Al3GaAs3Sb (Pm)

Al3GaAs3Sb was modelled from Al4As3Sb (Pmm2; itself made from In4PAs3 by substitution) by replacing 25% of the Al by Ga in an ordered pattern.

The geometry is from r2SCAN (VASP, 450 eV cutoff) under symmetry constraints. Values from PBEsol (VASP) and the machine-learned potential PET-MAD-S 1.6 follow a separate relaxation.

Computing times, on virtual CPUs of a shared server
Method | k-points | One run
r2SCAN (VASP) | 6×3×4 | not given
r2SCAN (GPAW) | 6×3×4 | 2.2 min on 2 CPUs
PBEsol (VASP) | 6×3×4 | not given
rSCAN (GPAW) | 6×3×4 | 2.6 min on 4 CPUs
PET-MAD-S 1.6 | n/a | under 1 s on 1 CPU
One run is the wall time to compute the 8-atom cell from scratch, at fixed geometry with those k-points, plus any analysis of its bands, orbitals and charges, which differs between methods.

The hardness isn't simulated, but is estimated as 0.151 times the shear modulus, by Teter's empirical rule. In tests on known covalent crystals, that was typically within 20% of the measured hardness, and at times 50% off. It leaves out the hardening of real samples by alloying, dopants and other defects.

The crystal is monoclinic (Pm). Its primitive cell in extended XYZ format, in Å:
8
Lattice="4.1025 0 0 0 8.2116 0.0052 0 0.0037 5.7853" pbc="T T T"
Ga 0 1.943 0.045
Al 2.051 0.004 2.944
Al 0 6.278 0.066
Al 2.051 4.101 2.725
As 2.051 1.981 1.45
As 0 8.21 4.342
As 2.051 6.232 1.458
Sb 0 4.109 4.347

Ga has 3 As at 2.46 to 2.49 and 1 Sb at 2.62 Å.

Property | r2SCAN | PBEsol | PET-MAD-S 1.6
Band gap (eV) | 1.10 | 0.68 | n/a
Formation energy (eV/atom) | −0.477 | −0.308 | −0.469
Volume per atom (Å³) | 24.36 | 24.33 | 24.41
Bulk modulus (GPa) | n/a | 66 | 62
Vickers hardness estimate (GPa) | n/a | 5.6 | 5.5
Shear modulus (GPa) | n/a | 37 | 37
Debye temperature from elasticity (K) | n/a | 337 | 336

In r2SCAN the gap is indirect; the valence edge is mainly Sb p and As p; the conduction edge is mainly Ga s and As s.

At 0 K, PBEsol finds no imaginary vibration at the zone centre.